Relaxed structures: V

Films of V with (001) faces were cut to different thicknesses. Each has the bulk's composition, and bare surfaces. The in-plane lattice was held at the bulk's, and all atoms relaxed.

The (001) surface of V (Fd-3m), 4.6 Å film, relaxed in r2SCAN (VASP):
8
Lattice="4.8747 0 0 0 4.8747 0 0 0 16.4185" pbc="T T F"
V 1.011 0 6.574
V 3.864 0 6.574
V 0 2.437 7.477
V 2.437 1.219 8.209
V 2.437 3.656 8.209
V 0 0 8.941
V 1.011 2.437 9.845
V 3.864 2.437 9.845

The (001) surface of V (Fd-3m), 4.6 Å film, relaxed in PBEsol (GPAW):
8
Lattice="4.8491 0 0 0 4.8491 0 0 0 16.4185" pbc="T T F"
V 1.001 0 6.571
V 3.848 0 6.571
V 0 2.425 7.489
V 2.425 1.212 8.209
V 2.425 3.637 8.209
V 0 0 8.93
V 1.001 2.425 9.847
V 3.848 2.425 9.847

The (001) surface of V (Fd-3m), 6.3 Å film, relaxed in r2SCAN (VASP):
11
Lattice="4.8747 0 0 0 4.8747 0 0 0 18.1277" pbc="T T F"
V 0.971 0 6.518
V 3.904 0 6.518
V 0 2.437 7.562
V 2.437 1.213 8.155
V 2.437 3.662 8.155
V 0 0 9.064
V 1.213 2.437 9.973
V 3.662 2.437 9.973
V 2.437 0 10.566
V 0 0.971 11.61
V 0 3.904 11.61

The (001) surface of V (Fd-3m), 6.3 Å film, relaxed in PBEsol (GPAW):
11
Lattice="4.8491 0 0 0 4.8491 0 0 0 18.1277" pbc="T T F"
V 0.956 0 6.525
V 3.893 0 6.525
V 0 2.425 7.578
V 2.425 1.206 8.157
V 2.425 3.643 8.157
V 0 0 9.064
V 1.206 2.425 9.971
V 3.643 2.425 9.971
V 2.425 0 10.55
V 0 0.956 11.602
V 0 3.893 11.602
